Relaxed structures: PtNi2Al3

Films of PtNi2Al3 with (100) faces were cut to different thicknesses. Each has the bulk's composition, and bare surfaces. Indices refer to the conventional cell of the ordered crystal (Cmmm). On the cubic axes of the simpler crystal in which Ni and Pt aren't told apart, (100) is of the type {110}. The in-plane lattice was held at the bulk's, and all atoms relaxed.

PtNi2Al3 (Cmmm), relaxed in PBEsol (Quantum ESPRESSO):
{"group": "Cmmm", "cell": {"a": 4.12, "b": 12.302, "c": 2.994}, "sites": [["Al", "2c", 0, 0.5, 0.5], ["Al", "4j", 0, 0.175, 0.5], ["Ni", "4i", 0, 0.3363, 0], ["Pt", "2a", 0, 0, 0]]}

The (100) surface of PtNi2Al3 (Cmmm), 4.1 Å film, relaxed in PBEsol (Quantum ESPRESSO):
12
Lattice="12.2992 0 0 0 2.9939 0 0 0 15.0685" pbc="T T F"
Pt 6.15 0 6.468
Al 0 1.497 6.495
Al 4.016 1.497 6.452
Al 8.283 1.497 6.452
Ni 2.042 0 6.653
Ni 10.257 0 6.653
Ni 4.108 0 8.415
Ni 8.191 0 8.415
Pt 0 0 8.601
Al 2.134 1.497 8.617
Al 6.15 1.497 8.573
Al 10.165 1.497 8.617

The (100) surface of PtNi2Al3 (Cmmm), 6.2 Å film, relaxed in PBEsol (Quantum ESPRESSO):
18
Lattice="12.2992 0 0 0 2.9939 0 0 0 17.1371" pbc="T T F"
Al 0 1.497 6.38
Al 4.007 1.497 6.455
Al 8.293 1.497 6.455
Pt 6.15 0 6.58
Ni 2.026 0 6.674
Ni 10.273 0 6.674
Pt 0 0 8.569
Ni 4.074 0 8.569
Ni 8.225 0 8.569
Al 2.128 1.497 8.569
Al 6.15 1.497 8.569
Al 10.171 1.497 8.569
Ni 2.026 0 10.463
Ni 10.273 0 10.463
Pt 6.15 0 10.557
Al 4.007 1.497 10.682
Al 8.293 1.497 10.682
Al 0 1.497 10.757

The (100) surface of PtNi2Al3 (Cmmm), 8.3 Å film, relaxed in PBEsol (Quantum ESPRESSO):
24
Lattice="12.2992 0 0 0 2.9939 0 0 0 19.2056" pbc="T T F"
Pt 6.15 0 6.447
Al 0 1.497 6.451
Al 3.983 1.497 6.451
Al 8.316 1.497 6.451
Ni 2.012 0 6.737
Ni 10.288 0 6.737
Al 6.15 1.497 8.435
Ni 4.105 0 8.58
Ni 8.194 0 8.58
Al 2.133 1.497 8.611
Al 10.166 1.497 8.611
Pt 0 0 8.7
Pt 6.15 0 10.505
Ni 2.045 0 10.625
Ni 10.255 0 10.625
Al 4.017 1.497 10.595
Al 8.282 1.497 10.595
Al 0 1.497 10.77
Ni 4.138 0 12.468
Ni 8.161 0 12.468
Pt 0 0 12.759
Al 2.166 1.497 12.755
Al 6.15 1.497 12.755
Al 10.133 1.497 12.755
